Computed properties of P2CrO6 (P-31m)

P2CrO6 was modelled from Sb2CrO6 (P-31m; itself made from MnSb2O6 by substitution) by replacing Sb by As, then replacing As by P.

Quantum ESPRESSO relaxed the cell in PBEsol, with GBRV 1.5 ultrasoft PBEsol pseudopotentials, cutoffs of 50 Ry for the orbitals and 400 Ry for the density, and Gaussian smearing of 0.1 eV. A copy was also relaxed with the machine-learned potential PET-OMat-S.

Computing times, on virtual CPUs of a shared server
Method | k-points | One run
PBEsol (Quantum ESPRESSO) | 8×8×8 | 1.8 min on 6 CPUs
PET-OMat-S | n/a | under 1 s on 1 CPU
One run is the wall time to compute the 9-atom cell from scratch, at fixed geometry with those k-points, plus any analysis of its bands, orbitals and charges, which differs between methods.

A machine-learned potential finds that this structure, once disturbed, distorts and gains at least 7 meV per atom. The density of states is a broadened average over interpolated bands, and can be 20% or more from the value at the Fermi level itself. PBEsol often misses the gap of magnetic compounds like this one. The formation energy's elemental references include orthorhombic P. The spins were started parallel, and another order may lie lower.

The crystal is trigonal, P-31m (No. 162), with a = 4.505 Å, c = 4.595 Å. Its sites are O 6k (0, 0.3725, 0.294); Cr 1a (0, 0, 0); P 2d (1/3, 2/3, 1/2).

Method | Formation energy (eV/atom) | Spin moment per atom (μB) | Volume per atom (Å³) | Density of states at E_F (states/eV per atom)
PBEsol | −1.917 | 0.44 | 8.97 | 0.32
PET-OMat-S | n/a | n/a | 9.40 | n/a

It has no band gap in PBEsol, and the states at the Fermi level are mainly Cr d.

At 0 K, PET-OMat-S finds it unstable against strain.